TaMoW4 (C2/m)

TaMoW4 was modelled from TaNbW4 (C2/m) by replacing Nb by Mo.

r2SCAN: meta-GGA DFT (VASP), gave the structure
RPA@r2SCAN: random-phase approximation (VASP), at the r2SCAN geometry
PET-MAD-S 1.6: machine-learned potential, relaxed for itself

Computing times, on virtual CPUs of a shared Intel Xeon server
Method | k-points | One run
r2SCAN (VASP) | 13×13×6 | not given
r2SCAN (GPAW) | 13×13×6 | 13 min on 8 CPUs
RPA@r2SCAN (VASP) | n/a | not given
PET-MAD-S 1.6 | n/a | under 1 s on 1 CPU
One run is the wall time to compute the 6-atom cell from scratch, at fixed geometry with those k-points, plus any analysis of its bands, orbitals and charges, which differs between methods. The RPA's time for a cell covers about twenty starts of its program, on the primitive cell and several k-meshes, which count as one run.

The RPA's numerical error is about 5 meV per atom in a crystal with a clear gap and 15 in one without, or at times three times that, so it doesn't resolve smaller differences. The density of states is a broadened average over interpolated bands, and can be 20% or more from the value at the Fermi level itself.

data_TaMoW4
_symmetry_space_group_name_H-M 'C2/m'
_symmetry_Int_Tables_number 12
_cell_length_a 10.09
_cell_length_b 3.189
_cell_length_c 6.374
_cell_angle_alpha 90
_cell_angle_beta 108.44
_cell_angle_gamma 90
loop_
_atom_site_label
_atom_site_fract_x
_atom_site_fract_y
_atom_site_fract_z
Mo1 0 0 0.5
Ta1 0 0 0
W1 0.3319 0 0.1689
W2 0.3316 0 0.6631

Property | Method and value
Formation energy (eV/atom) | r2SCAN gives −0.067, RPA@r2SCAN gives −0.054, PET-MAD-S 1.6 gives −0.044
Volume per atom (Å³) | r2SCAN gives 16.21, PET-MAD-S 1.6 gives 16.18
Bulk modulus (GPa) | PET-MAD-S 1.6 gives 211
Density of states at E_F (states/eV per atom) | r2SCAN gives 0.37

It has no band gap in r2SCAN.

At 0 K, PET-MAD-S 1.6 finds no imaginary vibration in a supercell of 48 atoms.